Computed properties of SrZn3 (Pmmn)

The starting structure is a calculated one from the Alexandria database (agm002193261).

How was it computed?
r2SCAN: meta-GGA DFT (our DFT code), gave the structure
PBEsol: plane-wave DFT (our DFT code), relaxed for itself
PET-OMAD-S: machine-learned potential, relaxed for itself

Computing times, on virtual CPUs of a shared AMD EPYC server
Method | k-points | One run
r2SCAN (our DFT code) | 9×6×6 | 88 s on 1 CPU
r2SCAN (VASP) | 9×6×6 | not given
PBEsol (our DFT code) | 9×6×6 | 54 s on 1 CPU
r2SCAN+SOC (our DFT code) | 9×6×6 | 94 s on 2 CPUs
OFR2 (VASP) | 9×6×6 | not given
HSE06 (our DFT code) | 9×6×6 | 60 s on 8 CPUs
HISS (our DFT code) | 9×6×6 | 55 s on 8 CPUs
PET-OMAD-S | n/a | under 1 s on 1 CPU
One run is the wall time to compute the 8-atom cell from scratch, at fixed geometry with those k-points, plus any analysis of its bands, orbitals and charges, which differs between methods.

The density of states is a broadened average over interpolated bands, and can be 20% or more from the value at the Fermi level itself.

What does the calculation predict?
Property | r2SCAN | PBEsol | PET-OMAD-S
Formation energy (eV/atom) | −0.235 | −0.195 | −0.194
Volume per atom (Å³) | 22.29 | 21.42 | 21.41
Bulk modulus (GPa) | n/a | 46 | 39
Density of states at E_F (states/eV per atom) | 0.39 | 0.50 | n/a
Shear modulus (GPa) | n/a | 25 | 24
Debye temperature from elasticity (K) | n/a | 252 | 248
Highest phonon at Γ (cm⁻¹) | n/a | 215 | 217

It has no band gap in r2SCAN, and the states at the Fermi level are mainly Zn p and Sr d. It has none in HSE06 or HISS either.

What is known of its stability?
At 0 K, PBEsol finds no imaginary vibration at the zone centre.

Where are the atoms?
The crystal is orthorhombic (Pmmn). Its primitive cell in fractional coordinates:
a, b, c = 4.283, 6.913, 6.023 Å; α, β, γ = 90°, 90°, 90°
Zn 0.5 0 0.3482
Zn 0 0.5 0.6518
Zn 0.5 0.3008 0.6076
Zn 0 0.1992 0.3924
Zn 0.5 0.6992 0.6076
Zn 0 0.8008 0.3924
Sr 0.5 0.5 0.1075
Sr 0 0 0.8925